Relaxed structures: La9Co2Sn3

One point defect at a time was put into La9Co2Sn3: Sn vacancy (site 1 of 2); La vacancy (14-fold site). The perfect cell has 28 atoms. Its lattice was held, and the atoms relaxed.

A neutral Sn vacancy (site 1 of 2) in La9Co2Sn3 (P-3m1), 28-atom cell, relaxed in r2SCAN:
{"group": "P-3m1", "cell": {"a": 7.383, "c": 18.105}, "sites": [["Co", "2d", "1/3", "2/3", 0.0847], ["Co", "2d", "1/3", "2/3", 0.5879], ["La", "3e", 0, 0.5, 0], ["La", "3f", 0, 0.5, 0.5], ["La", "6i", 0.1649, 0.3297, 0.6674], ["La", "6i", 0.1718, 0.3435, 0.1775], ["Sn", "1b", 0, 0, 0.5], ["Sn", "2d", "1/3", "2/3", 0.3333], ["Sn", "2d", "1/3", "2/3", 0.8309]]}

A neutral Sn vacancy (site 1 of 2) in La9Co2Sn3 (P-3m1), 28-atom cell, relaxed in PBEsol:
{"group": "P-3m1", "cell": {"a": 7.241, "c": 17.773}, "sites": [["Co", "2d", "1/3", "2/3", 0.0815], ["Co", "2d", "1/3", "2/3", 0.5861], ["La", "3e", 0, 0.5, 0], ["La", "3f", 0, 0.5, 0.5], ["La", "6i", 0.1629, 0.3258, 0.669], ["La", "6i", 0.1697, 0.3393, 0.179], ["Sn", "1b", 0, 0, 0.5], ["Sn", "2d", "1/3", "2/3", 0.3332], ["Sn", "2d", "1/3", "2/3", 0.8309]]}

A neutral Sn vacancy (site 1 of 2) in La9Co2Sn3 (P-3m1), 28-atom cell, relaxed in r2SCAN+rVV10:
{"group": "P-3m1", "cell": {"a": 7.328, "c": 17.98}, "sites": [["Co", "2d", "1/3", "2/3", 0.0842], ["Co", "2d", "1/3", "2/3", 0.5875], ["La", "3e", 0, 0.5, 0], ["La", "3f", 0, 0.5, 0.5], ["La", "6i", 0.1641, 0.3282, 0.6679], ["La", "6i", 0.1706, 0.3411, 0.1777], ["Sn", "1b", 0, 0, 0.5], ["Sn", "2d", "1/3", "2/3", 0.3334], ["Sn", "2d", "1/3", "2/3", 0.8312]]}

A neutral La vacancy (14-fold site) in La9Co2Sn3 (P-3m1), 28-atom cell, relaxed in r2SCAN:
{"group": "C2/m", "cell": {"a": 12.787, "b": 7.383, "c": 18.105, "beta": 90.0}, "sites": [["Co", "4i", 0.1713, 0.5, 0.9134], ["Co", "4i", 0.1723, 0.5, 0.4123], ["La", "2d", 0, 0.5, 0.5], ["La", "4e", 0.25, 0.25, 0], ["La", "4f", 0.25, 0.25, 0.5], ["La", "4i", 0.1531, 0, 0.6696], ["La", "4i", 0.192, 0, 0.1776], ["La", "8j", 0.055, 0.2549, 0.851], ["La", "8j", 0.0908, 0.2482, 0.3317], ["Sn", "2a", 0, 0, 0], ["Sn", "2c", 0, 0, 0.5], ["Sn", "4i", 0.154, 0.5, 0.6669], ["Sn", "4i", 0.1904, 0.5, 0.1713]]}

A neutral La vacancy (14-fold site) in La9Co2Sn3 (P-3m1), 28-atom cell, relaxed in PBEsol:
{"group": "C2/m", "cell": {"a": 12.541, "b": 7.241, "c": 17.773, "beta": 90.0}, "sites": [["Co", "4i", 0.1664, 0.5, 0.9142], ["Co", "4i", 0.1728, 0.5, 0.4122], ["La", "2d", 0, 0.5, 0.5], ["La", "4e", 0.25, 0.25, 0], ["La", "4f", 0.25, 0.25, 0.5], ["La", "4i", 0.1509, 0, 0.6696], ["La", "4i", 0.1897, 0, 0.1783], ["La", "8j", 0.0547, 0.2529, 0.8479], ["La", "8j", 0.0895, 0.2447, 0.3298], ["Sn", "2a", 0, 0, 0], ["Sn", "2c", 0, 0, 0.5], ["Sn", "4i", 0.1542, 0.5, 0.6669], ["Sn", "4i", 0.1916, 0.5, 0.1705]]}

A neutral La vacancy (14-fold site) in La9Co2Sn3 (P-3m1), 28-atom cell, relaxed in r2SCAN+rVV10:
{"group": "C2/m", "cell": {"a": 12.693, "b": 7.328, "c": 17.98, "beta": 90.0}, "sites": [["Co", "4i", 0.1702, 0.5, 0.9138], ["Co", "4i", 0.1723, 0.5, 0.4125], ["La", "2d", 0, 0.5, 0.5], ["La", "4e", 0.25, 0.25, 0], ["La", "4f", 0.25, 0.25, 0.5], ["La", "4i", 0.1521, 0, 0.6698], ["La", "4i", 0.1905, 0, 0.1779], ["La", "8j", 0.055, 0.255, 0.8502], ["La", "8j", 0.0904, 0.2468, 0.3313], ["Sn", "2a", 0, 0, 0], ["Sn", "2c", 0, 0, 0.5], ["Sn", "4i", 0.154, 0.5, 0.6671], ["Sn", "4i", 0.1906, 0.5, 0.171]]}
